Relaxed structures: NiSi

Biaxial strain was applied to NiSi in the (001) plane. Positive strain is tensile. The atoms and the rest of the lattice relaxed, so that the only stress is the imposed one.

NiSi (Pnma), -0.5% biaxial strain in the (001) plane, relaxed in r2SCAN (VASP):
{"group": "Pnma", "cell": {"a": 5.117, "b": 3.293, "c": 5.617}, "sites": [["Ni", "4c", 0.0075, 0.25, 0.8109], ["Si", "4c", 0.1793, 0.25, 0.4195]]}

NiSi (Pnma), -0.5% biaxial strain in the (001) plane, relaxed in PBEsol (VASP):
{"group": "Pnma", "cell": {"a": 5.113, "b": 3.299, "c": 5.576}, "sites": [["Ni", "4c", 0.0089, 0.25, 0.8126], ["Si", "4c", 0.1793, 0.25, 0.4169]]}

NiSi (Pnma), -1% biaxial strain in the (001) plane, relaxed in r2SCAN (VASP):
{"group": "Pnma", "cell": {"a": 5.091, "b": 3.276, "c": 5.642}, "sites": [["Ni", "4c", 0.0076, 0.25, 0.8107], ["Si", "4c", 0.1794, 0.25, 0.4203]]}

NiSi (Pnma), -1% biaxial strain in the (001) plane, relaxed in PBEsol (VASP):
{"group": "Pnma", "cell": {"a": 5.087, "b": 3.282, "c": 5.602}, "sites": [["Ni", "4c", 0.0089, 0.25, 0.8123], ["Si", "4c", 0.1793, 0.25, 0.4178]]}

NiSi (Pnma), -1.5% biaxial strain in the (001) plane, relaxed in r2SCAN (VASP):
{"group": "Pnma", "cell": {"a": 5.065, "b": 3.26, "c": 5.666}, "sites": [["Ni", "4c", 0.0077, 0.25, 0.8104], ["Si", "4c", 0.1794, 0.25, 0.421]]}

NiSi (Pnma), -1.5% biaxial strain in the (001) plane, relaxed in PBEsol (VASP):
{"group": "Pnma", "cell": {"a": 5.061, "b": 3.266, "c": 5.629}, "sites": [["Ni", "4c", 0.0088, 0.25, 0.812], ["Si", "4c", 0.1794, 0.25, 0.4186]]}

NiSi (Pnma), -1.5% biaxial strain in the (001) plane, other dimensions held, relaxed in r2SCAN (VASP):
{"group": "Pnma", "cell": {"a": 5.065, "b": 3.26, "c": 5.593}, "sites": [["Ni", "4c", 0.0083, 0.25, 0.8117], ["Si", "4c", 0.1785, 0.25, 0.4196]]}

NiSi (Pnma), -1.5% biaxial strain in the (001) plane, other dimensions held, relaxed in PBEsol (VASP):
{"group": "Pnma", "cell": {"a": 5.061, "b": 3.266, "c": 5.55}, "sites": [["Ni", "4c", 0.0096, 0.25, 0.8133], ["Si", "4c", 0.1784, 0.25, 0.4171]]}
